Orthorhombic La3ScGe4Si4 from first principles

La3ScGe4Si4 was derived from LaGeSi (I-4m2; itself made from LaSi2 by substitution) by replacing 25% of the La by Sc in an ordered pattern.

Method
PBE: plane-wave DFT (VASP), gave the structure
PET-OMAD-S: machine-learned potential, relaxed for itself

Computing times, on virtual CPUs of a shared server
Method | k-points | One run
PBE (VASP) | 6×6×6 | 3.9 min on 12 CPUs
PET-OMAD-S | n/a | under 1 s on 1 CPU
One run is the wall time to compute the 12-atom cell from scratch, at fixed geometry with those k-points, plus any analysis of its bands, orbitals and charges, which differs between methods.

The density of states is a broadened average over interpolated bands, and can be 20% or more from the value at the Fermi level itself.

Structure
data_La3ScGe4Si4
_symmetry_space_group_name_H-M 'C222'
_symmetry_Int_Tables_number 21
_cell_length_a 5.866
_cell_length_b 15.34
_cell_length_c 5.861
_cell_angle_alpha 90
_cell_angle_beta 90
_cell_angle_gamma 90
loop_
_atom_site_label
_atom_site_fract_x
_atom_site_fract_y
_atom_site_fract_z
Si1 0 0.4236 0.5
Si2 0 0.0761 0
Ge1 0.2424 0.1598 0.7429
Sc1 0 0 0.5
La1 0 0.5 0
La2 0.25 0.25 0.249

Stability
At 0 K, PET-OMAD-S finds a vibration that is very soft or unstable.

Properties
Formation energy (eV/atom): PBE gives −0.561, PET-OMAD-S gives −0.575
Volume per atom (Å³): PBE gives 21.98, PET-OMAD-S gives 21.12
Density of states within 0.4 eV of E_F (states/eV per atom): PBE gives 0.42

It has no band gap in PBE. PBE in the program GPAW has no result, as it didn't converge within the allowed steps.